Hexagonal Ca2RhIn3 from first principles

The starting structure is a calculated one from the Alexandria database (agm002331470).

How was it computed?
The geometry is from r2SCAN (our DFT code, 500 eV cutoff) under symmetry constraints. Single-point runs followed with the hybrid HSE06 (our DFT code). Values from PBEsol (our DFT code) and the machine-learned potential PET-OMat-S follow a separate relaxation.

Computing times, on virtual CPUs of a shared AMD EPYC server
Method | k-points | One run
r2SCAN (our DFT code) | 7×7×4 | 69 s on 1 CPU
r2SCAN (VASP) | 7×7×4 | not given
PBEsol (our DFT code) | 7×7×4 | 36 s on 1 CPU
HSE06 (our DFT code) | 7×7×4 | 40 s on 12 CPUs
PET-OMat-S | n/a | under 1 s on 1 CPU
One run is the wall time to compute the 12-atom cell from scratch, at fixed geometry with those k-points, plus any analysis of its bands, orbitals and charges, which differs between methods.

HSE06 tends to make a metal's bands too wide and its moments too large, so a GGA is often nearer to measurement. The density of states is a broadened average over interpolated bands, and can be 20% or more from the value at the Fermi level itself.

Where are the atoms?
The crystal is hexagonal (P63/mmc). Its primitive cell in POSCAR format:
Ca2RhIn3
1.0
5.9382 0 0
-2.9691 5.1427 0
0 0 9.1548
Ca Rh In
4 2 6
Direct
0.3333 0.6667 0.0539
0.6667 0.3333 0.9461
0.6667 0.3333 0.5539
0.3333 0.6667 0.4461
0 0 0
0 0 0.5
0.8366 0.6732 0.25
0.1634 0.3268 0.75
0.1634 0.8366 0.75
0.8366 0.1634 0.25
0.3268 0.1634 0.25
0.6732 0.8366 0.75

What does the calculation predict?
Formation energy (eV/atom): r2SCAN gives −0.577, PBEsol gives −0.504, PET-OMat-S gives −0.466
Volume per atom (Å³): r2SCAN gives 23.30, PBEsol gives 22.70, PET-OMat-S gives 23.85
Bulk modulus (GPa): PBEsol gives 67, PET-OMat-S gives 55
Density of states within 0.4 eV of E_F (states/eV per atom): r2SCAN gives 0.48, HSE06 gives 0.42, PBEsol gives 0.51
Shear modulus (GPa): PBEsol gives 37, PET-OMat-S gives 29
Debye temperature from elasticity (K): PBEsol gives 281, PET-OMat-S gives 249
Highest phonon at Γ (cm⁻¹): PBEsol gives 221, PET-OMat-S gives 199

It has no band gap in r2SCAN. It has none in HSE06 either.

What is known of its stability?
At 0 K, PBEsol finds no imaginary vibration at the zone centre.